Relaxed structures: Zn4SeS3

In Zn4SeS3, one Zn atom in 16 was replaced by Mg, Fe or Ga. All runs used one cell of 32 atoms, in which the atoms and the lattice relaxed.

Mg substituting for Zn in Zn4SeS3 (P-43m), 1 in 16, relaxed in PBEsol (VASP):
{"group": "R3m", "cell": {"a": 15.409, "c": 9.425}, "sites": [["Mg", "3a", 0, 0, 0.9908], ["S", "9b", 0.0868, 0.1736, 0.914], ["S", "9b", 0.1668, 0.0834, 0.5845], ["S", "18c", 0.0007, 0.2498, 0.2502], ["Se", "3a", 0, 0, 0.2572], ["Se", "9b", 0.1672, 0.3344, 0.5827], ["Zn", "9b", 0.0819, 0.1638, 0.667], ["Zn", "9b", 0.1668, 0.3335, 0.3267], ["Zn", "9b", 0.1716, 0.0858, 0.3371], ["Zn", "18c", 0.0046, 0.254, 0.0025]]}

Fe substituting for Zn in Zn4SeS3 (P-43m), 1 in 16, spin-polarized, relaxed in PBEsol (VASP):
{"group": "R3m", "cell": {"a": 15.344, "c": 9.39}, "sites": [["Fe", "3a", 0, 0, 0.9895], ["S", "9b", 0.0825, 0.1651, 0.918], ["S", "9b", 0.1664, 0.0832, 0.5833], ["S", "18c", 0, 0.2499, 0.2502], ["Se", "3a", 0, 0, 0.2445], ["Se", "9b", 0.1667, 0.3335, 0.5838], ["Zn", "9b", 0.0811, 0.1622, 0.6697], ["Zn", "9b", 0.1667, 0.3335, 0.3268], ["Zn", "9b", 0.1703, 0.0851, 0.3353], ["Zn", "18c", 0.0047, 0.2523, 0.0023]]}

Ga substituting for Zn in Zn4SeS3 (P-43m), 1 in 16, spin-polarized, relaxed in PBEsol (VASP):
{"group": "R3m", "cell": {"a": 15.47, "c": 9.382}, "sites": [["Ga", "3a", 0, 0, 0.9781], ["S", "9b", 0.0888, 0.1776, 0.9159], ["S", "9b", 0.1657, 0.0828, 0.5841], ["S", "18c", 0.0016, 0.2499, 0.2519], ["Se", "3a", 0, 0, 0.2467], ["Se", "9b", 0.1674, 0.3348, 0.5842], ["Zn", "9b", 0.0818, 0.1637, 0.6672], ["Zn", "9b", 0.1673, 0.3347, 0.3267], ["Zn", "9b", 0.171, 0.0855, 0.335], ["Zn", "18c", 0.0045, 0.2555, 0.0042]]}
